Crystal record: WSi4C5 (R3m)

This crystal was modelled from TiSi4C5 (R3m; itself made from SiC by substitution) by replacing Ti by W.

How was it computed?
PBEsol: plane-wave DFT (VASP), gave the structure
PET-OMat-S: machine-learned potential, relaxed for itself

Computing times, on virtual CPUs of a shared server
Method | k-points | One run
PBEsol (VASP) | 11×11×11 | 3.4 min on 1 CPU
r2SCAN+rVV10 (VASP) | 11×11×11 | 6.8 min on 4 CPUs
PET-OMat-S | n/a | under 1 s on 1 CPU
One run is the wall time to compute the 10-atom cell from scratch, at fixed geometry with those k-points, plus any analysis of its bands, orbitals and charges, which differs between methods.

The density of states is a broadened average over interpolated bands, and can be 20% or more from the value at the Fermi level itself. The formation energy's elemental references include diamond-cubic C.

Where are the atoms?
{"space_group": "R3m (No. 160, hexagonal axes)", "abc_angstrom": [3.086, 3.086, 39.38], "angles": [90, 90, 120], "sites": [["C", "3a", 0, 0, 0.8696], ["C", "3a", 0, 0, 0.6001], ["C", "3a", 0, 0, 0.395], ["C", "3a", 0, 0, 0.1392], ["C", "3a", 0, 0, 0.9975], ["Si", "3a", 0, 0, 0.9179], ["Si", "3a", 0, 0, 0.6485], ["Si", "3a", 0, 0, 0.1875], ["Si", "3a", 0, 0, 0.0461], ["W", "3a", 0, 0, 0.4485]]}

What does the calculation predict?
Formation energy (eV/atom): PBEsol gives −0.036, PET-OMat-S gives −0.033
Volume per atom (Å³): PBEsol gives 10.83, PET-OMat-S gives 10.98
Bulk modulus (GPa): PET-OMat-S gives 213
Density of states at E_F (states/eV per atom): PBEsol gives 0.17

It has no band gap in PBEsol, and the states at the Fermi level are mainly W d and C p. The tight-binding model GFN1-xTB disagrees on the volume per atom, giving 11.76 Å³.

What is known of its stability?
At 0 K, PET-OMat-S finds no imaginary vibration in a supercell of 40 atoms.